Relaxed structures: MgZn3Si2O8

One point defect at a time was put into MgZn3Si2O8: O vacancy (next to 1 Si and 3 Zn); O vacancy (next to 1 Mg, 1 Si and 2 Zn); Zn vacancy (4-fold site). The perfect cell has 28 atoms. Its lattice was held, and the atoms relaxed.

MgZn3Si2O8 (Imm2), relaxed in r2SCAN:
{"group": "Imm2", "cell": {"a": 5.628, "b": 5.753, "c": 8.445}, "sites": [["Mg", "2b", 0, 0.5, 0.735], ["O", "4c", 0.2428, 0.5, 0.1685], ["O", "4c", 0.2449, 0, 0.0813], ["O", "4d", 0, 0.2128, 0.8728], ["O", "4d", 0, 0.2862, 0.3763], ["Si", "4c", 0.2482, 0, 0.8759], ["Zn", "2a", 0, 0, 0.5158], ["Zn", "4d", 0, 0.2491, 0.1248]]}

MgZn3Si2O8 (Imm2), relaxed in PBEsol:
{"group": "Imm2", "cell": {"a": 5.637, "b": 5.754, "c": 8.463}, "sites": [["Mg", "2b", 0, 0.5, 0.735], ["O", "4c", 0.2426, 0.5, 0.1679], ["O", "4c", 0.2447, 0, 0.0816], ["O", "4d", 0, 0.2132, 0.8727], ["O", "4d", 0, 0.2854, 0.3764], ["Si", "4c", 0.2479, 0, 0.8759], ["Zn", "2a", 0, 0, 0.5163], ["Zn", "4d", 0, 0.2489, 0.1249]]}

A neutral O vacancy (next to 1 Si and 3 Zn) in MgZn3Si2O8 (Imm2), 28-atom cell, relaxed in r2SCAN:
27
Lattice="-5.6284 0 0 0 -5.7531 0 0 0 8.4448" pbc="T T T"
Zn -3.17 -2.877 0.337
O -4.231 0 0.68
O -1.271 0 0.714
Zn -5.459 -4.158 0.958
Zn -5.459 -1.595 0.958
O -1.444 -2.877 1.398
Mg -2.763 0 1.936
O -5.601 -4.08 3.135
O -2.908 -4.076 3.115
Si -1.473 -2.877 3.112
O -5.601 -1.673 3.135
O -2.908 -1.677 3.115
Si -4.269 -2.877 3.333
Zn -5.606 0 4.344
O -1.445 -2.877 4.846
O -4.208 -2.877 5.006
Zn -2.785 -4.306 5.335
Zn -2.785 -1.447 5.335
O -4.154 0 5.612
O -1.426 0 5.626
Mg -0.061 -2.877 6.251
O -5.615 -4.544 7.337
O -5.615 -1.209 7.337
O -2.797 -4.532 7.409
O -2.797 -1.221 7.409
Si -4.196 0 7.378
Si -1.375 0 7.441

A neutral O vacancy (next to 1 Si and 3 Zn) in MgZn3Si2O8 (Imm2), 28-atom cell, relaxed in PBEsol:
27
Lattice="-5.6373 0 0 0 -5.7537 0 0 0 8.4627" pbc="T T T"
Zn -3.179 -2.877 0.344
O -4.24 0 0.686
O -1.265 0 0.719
Zn -5.466 -4.158 0.961
Zn -5.466 -1.596 0.961
O -1.446 -2.877 1.393
Mg -2.764 0 1.938
O -5.614 -4.086 3.141
O -2.91 -4.08 3.118
Si -1.475 -2.877 3.118
O -5.614 -1.668 3.141
O -2.91 -1.674 3.118
Si -4.272 -2.877 3.33
Zn -5.617 0 4.357
O -1.449 -2.877 4.859
O -4.212 -2.877 5.013
Zn -2.791 -4.305 5.347
Zn -2.791 -1.449 5.347
O -4.16 0 5.619
O -1.43 0 5.638
Mg -0.059 -2.877 6.26
O -5.621 -4.541 7.353
O -2.804 -4.528 7.428
O -5.621 -1.213 7.353
O -2.804 -1.226 7.428
Si -4.204 0 7.395
Si -1.377 0 7.46

A neutral O vacancy (next to 1 Mg, 1 Si and 2 Zn) in MgZn3Si2O8 (Imm2), 28-atom cell, relaxed in r2SCAN:
27
Lattice="-5.6284 0 0 0 -5.7531 0 0 0 8.4448" pbc="T T T"
Zn -2.739 -2.877 0.185
O -1.452 0 0.695
Zn -5.431 -4.497 1.098
Zn -5.431 -1.256 1.098
O -4.242 -2.877 1.42
O -1.26 -2.877 1.399
Mg -2.924 0 1.952
O -2.803 -4.099 3.133
Si -1.384 -2.877 3.127
O -2.803 -1.654 3.133
O -5.611 -4.101 3.193
Si -4.196 -2.877 3.177
O -5.611 -1.652 3.193
Zn -0.049 0 4.335
O -4.179 -2.877 4.92
O -1.428 -2.877 4.895
Zn -2.81 -4.307 5.253
Zn -2.81 -1.447 5.253
O -4.213 0 5.602
O -1.489 0 5.674
Mg -0.002 -2.877 6.209
Si -4.316 0 7.313
O -2.907 -4.54 7.437
O -0.041 -4.539 7.376
O -2.907 -1.213 7.437
O -0.041 -1.214 7.376
Si -1.47 0 7.434

A neutral O vacancy (next to 1 Mg, 1 Si and 2 Zn) in MgZn3Si2O8 (Imm2), 28-atom cell, relaxed in PBEsol:
27
Lattice="-5.6373 0 0 0 -5.7537 0 0 0 8.4627" pbc="T T T"
Zn -2.744 -2.877 0.192
O -1.449 0 0.703
Zn -5.448 -4.495 1.1
Zn -5.448 -1.259 1.1
O -4.254 -2.877 1.416
O -1.257 -2.877 1.396
Mg -2.946 0 1.942
O -2.81 -4.102 3.135
Si -1.391 -2.877 3.133
O -2.81 -1.651 3.135
O -5.619 -4.108 3.199
Si -4.201 -2.877 3.184
O -5.619 -1.646 3.199
Zn -0.043 0 4.35
O -4.184 -2.877 4.932
O -1.432 -2.877 4.903
Zn -2.814 -4.308 5.263
Zn -2.814 -1.446 5.263
O -4.215 0 5.616
O -1.489 0 5.681
Mg -0.003 -2.877 6.221
Si -4.318 0 7.34
O -0.04 -4.536 7.394
O -0.04 -1.217 7.394
Si -1.467 0 7.45
O -2.906 -4.535 7.458
O -2.906 -1.218 7.458

A neutral Zn vacancy (4-fold site) in MgZn3Si2O8 (Imm2), 28-atom cell, spin-polarized, relaxed in r2SCAN:
27
Lattice="-5.6284 0 0 0 -5.7531 0 0 0 8.4448" pbc="T T T"
Zn -2.814 -2.877 0.104
O -4.254 0 0.714
O -1.375 0 0.714
Zn 0 -4.333 1.1
Zn 0 -1.42 1.1
O -4.258 -2.877 1.37
O -1.37 -2.877 1.37
Mg -2.814 0 2.046
O -2.814 -4.084 3.133
O 0 -4.054 3.122
O -2.814 -1.669 3.133
O 0 -1.699 3.122
Si -4.25 -2.877 3.151
Si -1.378 -2.877 3.151
O -4.158 -2.877 4.913
O -1.471 -2.877 4.913
Zn -2.814 -4.351 5.223
Zn -2.814 -1.402 5.223
O -4.137 0 5.689
O -1.491 0 5.689
Mg 0 -2.877 6.176
O -2.814 -4.52 7.439
O 0 -4.536 7.384
O -2.814 -1.233 7.439
O 0 -1.217 7.384
Si -4.215 0 7.423
Si -1.413 0 7.423

A neutral Zn vacancy (4-fold site) in MgZn3Si2O8 (Imm2), 28-atom cell, spin-polarized, relaxed in PBEsol:
27
Lattice="-5.6373 0 0 0 -5.7537 0 0 0 8.4627" pbc="T T T"
Zn -2.819 -2.877 0.104
O -4.262 0 0.716
O -1.375 0 0.716
Zn 0 -4.333 1.1
Zn 0 -1.421 1.1
O -4.265 -2.877 1.366
O -1.373 -2.877 1.366
Mg -2.819 0 2.05
O -2.819 -4.086 3.139
O 0 -4.06 3.126
O -2.819 -1.668 3.139
O 0 -1.693 3.126
Si -4.258 -2.877 3.158
Si -1.379 -2.877 3.158
O -4.162 -2.877 4.926
O -1.476 -2.877 4.926
Zn -2.819 -4.356 5.237
Zn -2.819 -1.398 5.237
O -4.151 0 5.7
O -1.486 0 5.7
Mg 0 -2.877 6.191
O 0 -4.531 7.405
O 0 -1.223 7.405
Si -4.225 0 7.433
Si -1.412 0 7.433
O -2.819 -4.515 7.458
O -2.819 -1.239 7.458
